Relaxed structures: CuIrS2

In CuIrS2, a fraction x of the Ir atoms was replaced by Co. Every composition used one cell of 8 atoms with 2 of these sites, and the atoms and the lattice relaxed.

CuIrS2 (P21/m), relaxed in r2SCAN (VASP):
{"group": "P2_1/m", "cell": {"a": 6.209, "b": 3.587, "c": 6.914, "beta": 107.38}, "sites": [["Cu", "2e", 0.1985, 0.75, 0.003], ["Ir", "2e", 0.2507, 0.25, 0.5083], ["S", "2e", 0.1352, 0.75, 0.6802], ["S", "2e", 0.3504, 0.75, 0.3258]]}

CuIrS2 (P21/m), relaxed in LDA (SIESTA):
{"group": "P2_1/m", "cell": {"a": 6.101, "b": 3.511, "c": 6.808, "beta": 106.71}, "sites": [["Cu", "2e", 0.1661, 0.75, 0.0056], ["Ir", "2e", 0.2513, 0.25, 0.5133], ["S", "2e", 0.1292, 0.75, 0.6833], ["S", "2e", 0.3485, 0.75, 0.3262]]}

Cu2CoIrS4 (Pm), relaxed in PBEsol (VASP):
{"group": "Pm", "cell": {"a": 5.981, "b": 3.444, "c": 6.815, "beta": 107.11}, "sites": [["Co", "1b", 0.751, 0.5, 0.49], ["Cu", "1a", 0.8214, 0, 0.997], ["Cu", "1b", 0.1748, 0.5, 0.0048], ["Ir", "1a", 0.2525, 0, 0.5121], ["S", "1a", 0.662, 0, 0.6687], ["S", "1a", 0.856, 0, 0.3213], ["S", "1b", 0.1211, 0.5, 0.6803], ["S", "1b", 0.3612, 0.5, 0.3259]]}

Cu2CoIrS4 (Pm), relaxed in LDA (SIESTA):
{"group": "Pm", "cell": {"a": 5.919, "b": 3.392, "c": 6.776, "beta": 106.38}, "sites": [["Co", "1b", 0.7512, 0.5, 0.4895], ["Cu", "1a", 0.8278, 0, 0.9961], ["Cu", "1b", 0.1677, 0.5, 0.0062], ["Ir", "1a", 0.2525, 0, 0.5125], ["S", "1a", 0.6608, 0, 0.6695], ["S", "1a", 0.8585, 0, 0.3201], ["S", "1b", 0.1181, 0.5, 0.6822], ["S", "1b", 0.3634, 0.5, 0.3239]]}

CuCoS2 (P21/m), relaxed in PBEsol (VASP):
{"group": "P2_1/m", "cell": {"a": 5.769, "b": 3.315, "c": 6.774, "beta": 106.72}, "sites": [["Co", "2e", 0.2503, 0.25, 0.509], ["Cu", "2e", 0.1843, 0.75, 0.003], ["S", "2e", 0.1345, 0.75, 0.676], ["S", "2e", 0.3514, 0.75, 0.3305]]}

CuCoS2 (P21/m), relaxed in LDA (SIESTA):
{"group": "P2_1/m", "cell": {"a": 5.725, "b": 3.275, "c": 6.748, "beta": 106.76}, "sites": [["Co", "2e", 0.2504, 0.25, 0.5098], ["Cu", "2e", 0.1759, 0.75, 0.0031], ["S", "2e", 0.1342, 0.75, 0.6772], ["S", "2e", 0.3506, 0.75, 0.3299]]}
